Relaxed structures: HfTiN

Films of HfTiN with (11-20) faces were cut to different thicknesses. Each has the bulk's composition, and bare surfaces. The in-plane lattice was held at the bulk's, and all atoms relaxed.

The (11-20) surface of HfTiN (P3m1), 6.2 Å film, relaxed in r2SCAN:
12
Lattice="4.9647 0 0 0 5.4122 0 0 0 17.6552" pbc="T T F"
Hf 0.133 2.832 6.474
Ti 2.352 0.731 6.619
N 1.326 4.505 6.653
Hf 4.898 0.039 8.039
N 1.267 1.826 7.999
Ti 2.455 3.596 8.08
Ti 2.455 0.89 9.576
Hf 4.898 2.745 9.616
N 1.267 4.532 9.656
N 1.326 1.799 11.003
Ti 2.352 3.437 11.036
Hf 0.133 0.126 11.181

The (11-20) surface of HfTiN (P3m1), 6.2 Å film, relaxed in PBEsol:
12
Lattice="4.9331 0 0 0 5.3754 0 0 0 17.6552" pbc="T T F"
Hf 0.13 2.801 6.495
Ti 2.332 0.735 6.638
N 1.321 4.475 6.638
N 1.267 1.817 8.019
Hf 4.882 0.034 8.052
Ti 2.418 3.577 8.095
Ti 2.418 0.889 9.56
Hf 4.882 2.722 9.603
N 1.267 4.504 9.636
N 1.321 1.787 11.017
Ti 2.332 3.423 11.017
Hf 0.13 0.113 11.16

The (11-20) surface of HfTiN (P3m1), 9.3 Å film, relaxed in r2SCAN:
18
Lattice="4.9647 0 0 0 5.4122 0 0 0 20.7587" pbc="T T F"
Hf 0.176 2.821 6.451
Ti 2.364 0.735 6.626
N 1.358 4.495 6.649
Hf 4.891 0.039 8.014
N 1.282 1.831 7.999
Ti 2.472 3.608 8.111
Ti 2.383 0.902 9.611
Hf 4.936 2.701 9.598
N 1.265 4.517 9.595
Ti 2.383 3.608 11.148
N 1.265 1.811 11.164
Hf 4.936 5.407 11.16
Ti 2.472 0.902 12.648
Hf 4.891 2.745 12.745
N 1.282 4.537 12.759
N 1.358 1.789 14.109
Ti 2.364 3.441 14.132
Hf 0.176 0.115 14.307

The (11-20) surface of HfTiN (P3m1), 9.3 Å film, relaxed in PBEsol:
18
Lattice="4.9331 0 0 0 5.3754 0 0 0 20.7587" pbc="T T F"
Hf 0.172 2.791 6.481
Ti 2.35 0.74 6.661
N 1.35 4.466 6.651
Hf 4.872 0.034 8.025
N 1.283 1.819 8.025
Ti 2.445 3.587 8.115
Ti 2.35 0.893 9.603
Hf 4.911 2.685 9.591
N 1.258 4.486 9.6
N 1.258 1.799 11.158
Ti 2.35 3.581 11.156
Hf 4.911 5.373 11.168
Ti 2.445 0.899 12.643
Hf 4.872 2.722 12.734
N 1.283 4.507 12.734
N 1.35 1.778 14.107
Ti 2.35 3.428 14.098
Hf 0.172 0.104 14.277

The (11-20) surface of HfTiN (P3m1), 12.4 Å film, relaxed in r2SCAN:
24
Lattice="4.9647 0 0 0 5.4122 0 0 0 23.8622" pbc="T T F"
Hf 0.2 2.825 6.443
Ti 2.384 0.74 6.626
N 1.383 4.496 6.649
Hf 4.906 0.046 8
N 1.303 1.833 7.996
Ti 2.492 3.615 8.113
Ti 2.386 0.895 9.626
Hf 4.959 2.705 9.578
N 1.276 4.515 9.6
Hf 4.892 5.399 11.14
N 1.252 1.804 11.163
Ti 2.392 3.602 11.172
Ti 2.392 0.896 12.69
Hf 4.892 2.693 12.722
N 1.252 4.51 12.699
Ti 2.386 3.601 14.236
N 1.276 1.809 14.262
Hf 4.959 5.411 14.284
Ti 2.492 0.909 15.749
Hf 4.906 2.752 15.862
N 1.303 4.539 15.866
N 1.383 1.789 17.213
Ti 2.384 3.446 17.236
Hf 0.2 0.119 17.419

The (11-20) surface of HfTiN (P3m1), 12.4 Å film, relaxed in PBEsol:
24
Lattice="4.9331 0 0 0 5.3754 0 0 0 23.8622" pbc="T T F"
Hf 0.2 2.796 6.483
Ti 2.376 0.747 6.672
N 1.381 4.468 6.663
Hf 4.891 0.042 8.024
N 1.308 1.82 8.033
Ti 2.469 3.592 8.132
Ti 2.355 0.886 9.637
Hf 4.932 2.687 9.583
N 1.268 4.484 9.615
Hf 4.857 5.361 11.149
N 1.24 1.791 11.168
Ti 2.357 3.579 11.182
Ti 2.357 0.891 12.68
Hf 4.857 2.673 12.713
N 1.24 4.479 12.694
N 1.268 1.797 14.247
Ti 2.355 3.573 14.226
Hf 4.932 0 14.279
Ti 2.469 0.904 15.73
Hf 4.891 2.729 15.838
N 1.308 4.508 15.829
N 1.381 1.78 17.199
Ti 2.376 3.434 17.19
Hf 0.2 0.109 17.38

The (11-20) surface of HfTiN (P3m1), 15.5 Å film, relaxed in r2SCAN:
30
Lattice="4.9647 0 0 0 5.4122 0 0 0 26.9656" pbc="T T F"
Hf 0.216 2.825 6.433
Ti 2.399 0.746 6.619
N 1.397 4.499 6.639
Hf 4.921 0.047 7.987
N 1.319 1.835 7.987
Ti 2.505 3.623 8.104
Ti 2.395 0.9 9.62
Hf 0.012 2.706 9.565
N 1.288 4.517 9.594
Hf 4.903 5.401 11.126
N 1.262 1.802 11.154
Ti 2.403 3.606 11.172
Ti 2.38 0.89 12.708
Hf 4.905 2.692 12.7
N 1.252 4.504 12.701
N 1.252 1.798 14.265
Ti 2.38 3.596 14.258
Hf 4.905 5.398 14.265
Ti 2.403 0.9 15.794
Hf 4.903 2.695 15.84
N 1.262 4.508 15.811
Ti 2.395 3.606 17.346
Hf 0.012 0 17.401
N 1.288 1.811 17.372
Ti 2.505 0.917 18.862
Hf 4.921 2.753 18.979
N 1.319 4.541 18.978
N 1.397 1.793 20.326
Ti 2.399 3.452 20.347
Hf 0.216 0.119 20.532

The (11-20) surface of HfTiN (P3m1), 15.5 Å film, relaxed in PBEsol:
30
Lattice="4.9331 0 0 0 5.3754 0 0 0 26.9656" pbc="T T F"
Hf 0.224 2.799 6.482
Ti 2.397 0.752 6.674
N 1.403 4.472 6.665
Hf 4.91 0.046 8.02
N 1.33 1.824 8.033
Ti 2.489 3.601 8.136
Ti 2.369 0.893 9.643
Hf 0.02 2.69 9.579
N 1.285 4.488 9.619
Hf 4.868 5.363 11.142
N 1.25 1.787 11.171
Ti 2.367 3.58 11.194
Ti 2.339 0.882 12.715
Hf 4.86 2.669 12.702
N 1.232 4.472 12.706
N 1.232 1.784 14.26
Ti 2.339 3.569 14.25
Hf 4.86 5.357 14.263
Ti 2.367 0.892 15.771
Hf 4.868 2.675 15.824
N 1.25 4.475 15.795
N 1.285 1.8 17.346
Ti 2.369 3.581 17.323
Hf 0.02 0.002 17.386
Ti 2.489 0.913 18.83
Hf 4.91 2.733 18.946
N 1.33 4.512 18.933
N 1.403 1.784 20.3
Ti 2.397 3.44 20.291
Hf 0.224 0.112 20.484
